Relaxed structures: Cd2SnGeO6

In Cd2SnGeO6, every Sn atom was replaced by Si, Hf, W or Pb. Each began in the structure of Cd2SnGeO6, and the atoms and the lattice relaxed within its symmetry.

Cd2SiGeO6 (R-3), relaxed in PBEsol (GPAW):
{"group": "R-3", "cell": {"a": 5.175, "c": 12.689}, "sites": [["Cd", "6c", 0, 0, 0.2508], ["Ge", "3a", 0, 0, 0], ["O", "18f", 0.0104, 0.426, 0.2482], ["Si", "3b", 0, 0, 0.5]]}

Cd2HfGeO6 (R3), relaxed in PBEsol (GPAW) (doubtful):
{"group": "R3", "cell": {"a": 5.395, "c": 13.63}, "sites": [["Cd", "3a", 0, 0, 0.2642], ["Cd", "3a", 0, 0, 0.76], ["Ge", "3a", 0, 0, 0.9989], ["Hf", "3a", 0, 0, 0.5001], ["O", "9b", 0.0116, 0.4101, 0.7422], ["O", "9b", 0.0808, 0.7263, 0.5817]]}

Cd2WGeO6 (R3), relaxed in PBEsol (GPAW):
{"group": "R3", "cell": {"a": 5.411, "c": 15.817}, "sites": [["Cd", "3a", 0, 0, 0.2087], ["Cd", "3a", 0, 0, 0.7031], ["Ge", "3a", 0, 0, 0.9745], ["O", "9b", 0.0289, 0.6285, 0.257], ["O", "9b", 0.0368, 0.3693, 0.113], ["W", "3a", 0, 0, 0.4985]]}

Cd2PbGeO6 (R3), held on the lattice of Cd2SnGeO6, relaxed in PBEsol (GPAW):
{"group": "R3", "cell": {"a": 5.408, "c": 13.432}, "sites": [["Cd", "3a", 0, 0, 0.2687], ["Cd", "3a", 0, 0, 0.7673], ["Ge", "3a", 0, 0, 0.0012], ["O", "9b", 0.0118, 0.3977, 0.7386], ["O", "9b", 0.0752, 0.7023, 0.5792], ["Pb", "3a", 0, 0, 0.5043]]}
